Relaxed structures: In3PAs2

A uniaxial stress strained In3PAs2 along [0001]. Positive strain is tensile. Indices refer to the conventional cell of the ordered crystal (P3m1). On the cubic axes of the simpler crystal in which P and As aren't told apart, [0001] is of the type <111>. The atoms and the rest of the lattice relaxed, so that the only stress is the imposed one.

In3PAs2 (P3m1), -2% uniaxial strain along [0001], relaxed in PBE (VASP):
{"group": "P3m1", "cell": {"a": 4.343, "c": 10.382}, "sites": [["As", "1b", "1/3", "2/3", 0.9206], ["As", "1c", "2/3", "1/3", 0.5813], ["In", "1a", 0, 0, 0.005], ["In", "1b", "1/3", "2/3", 0.6653], ["In", "1c", "2/3", "1/3", 0.3256], ["P", "1a", 0, 0, 0.2521]]}

In3PAs2 (P3m1), -1% uniaxial strain along [0001], relaxed in PBE (VASP):
{"group": "P3m1", "cell": {"a": 4.332, "c": 10.488}, "sites": [["As", "1b", "1/3", "2/3", 0.9198], ["As", "1c", "2/3", "1/3", 0.5805], ["In", "1a", 0, 0, 0.0058], ["In", "1b", "1/3", "2/3", 0.6661], ["In", "1c", "2/3", "1/3", 0.3264], ["P", "1a", 0, 0, 0.2514]]}

In3PAs2 (P3m1), +1% uniaxial strain along [0001], relaxed in PBE (VASP):
{"group": "P3m1", "cell": {"a": 4.312, "c": 10.7}, "sites": [["As", "1b", "1/3", "2/3", 0.9186], ["As", "1c", "2/3", "1/3", 0.5792], ["In", "1a", 0, 0, 0.0071], ["In", "1b", "1/3", "2/3", 0.6675], ["In", "1c", "2/3", "1/3", 0.3276], ["P", "1a", 0, 0, 0.25]]}

In3PAs2 (P3m1), +2% uniaxial strain along [0001], relaxed in PBE (VASP):
{"group": "P3m1", "cell": {"a": 4.303, "c": 10.805}, "sites": [["As", "1b", "1/3", "2/3", 0.9181], ["As", "1c", "2/3", "1/3", 0.5787], ["In", "1a", 0, 0, 0.0077], ["In", "1b", "1/3", "2/3", 0.668], ["In", "1c", "2/3", "1/3", 0.3281], ["P", "1a", 0, 0, 0.2494]]}

In3PAs2 (P3m1), +2% uniaxial strain along [0001], other dimensions held, relaxed in PBE (VASP):
{"group": "P3m1", "cell": {"a": 4.321, "c": 10.805}, "sites": [["As", "1b", "1/3", "2/3", 0.9184], ["As", "1c", "2/3", "1/3", 0.579], ["In", "1a", 0, 0, 0.0075], ["In", "1b", "1/3", "2/3", 0.6678], ["In", "1c", "2/3", "1/3", 0.3279], ["P", "1a", 0, 0, 0.2496]]}
